Relaxed structures: LaNiBN

The amount of F in LaNiBN was varied, by putting it in place of one N atom in cells of 32 and 16 atoms. In each cell the atoms and the lattice relaxed.

F substituting for N in LaNiBN (P4/nmm), 12.5% F, relaxed in PBE (VASP):
{"group": "I4mm", "cell": {"a": 7.434, "c": 15.347}, "sites": [["B", "2a", 0, 0, 0.4729], ["B", "2a", 0, 0, 0.93], ["B", "4b", 0, 0.5, 0.4241], ["B", "8c", 0.2471, 0.2471, 0.5741], ["F", "2a", 0, 0, 0.3], ["La", "2a", 0, 0, 0.1434], ["La", "2a", 0, 0, 0.6656], ["La", "4b", 0, 0.5, 0.1634], ["La", "8c", 0.2493, 0.2493, 0.8373], ["N", "2a", 0, 0, 0.8341], ["N", "4b", 0, 0.5, 0.3294], ["N", "8c", 0.2481, 0.2481, 0.1689], ["Ni", "8d", 0, 0.2537, 0.9983], ["Ni", "8d", 0, 0.256, 0.5015]]}

F substituting for N in LaNiBN (P4/nmm), 25% F, relaxed in PBE (VASP):
16
Lattice="-3.7057 3.7057 0 -3.7057 -3.7057 0 3.7057 0 7.8247" pbc="T T T"
F -3.706 -1.853 0.819
N -3.706 1.853 1.266
La -5.559 0 1.362
La -1.853 0 1.362
B -3.706 1.853 2.738
B -3.706 -1.853 3.402
Ni -1.832 -1.853 3.91
Ni -3.706 0.021 3.91
Ni 0 -0.021 3.91
Ni -1.874 1.853 3.91
B -1.853 0 5.092
B 1.853 0 5.092
La 0 -1.853 6.232
La 0 1.853 6.477
N -1.853 0 6.557
N 1.853 0 6.557

F substituting for N in LaNiBN (P4/nmm), 25% F, relaxed in r2SCAN (VASP):
16
Lattice="-3.6857 3.6857 0 -3.6857 -3.6857 0 3.6857 0 7.8186" pbc="T T T"
F -3.686 -1.843 0.809
N -3.686 1.843 1.273
La -5.528 0 1.368
La -1.843 0 1.368
B -3.686 1.843 2.749
B -3.686 -1.843 3.398
Ni -1.824 -1.843 3.909
Ni -3.686 0.019 3.909
Ni 0 -0.019 3.909
Ni -1.861 1.843 3.909
B -1.843 0 5.08
B 1.843 0 5.08
La 0 -1.843 6.22
N -1.843 0 6.548
N 1.843 0 6.548
La 0 1.843 6.472
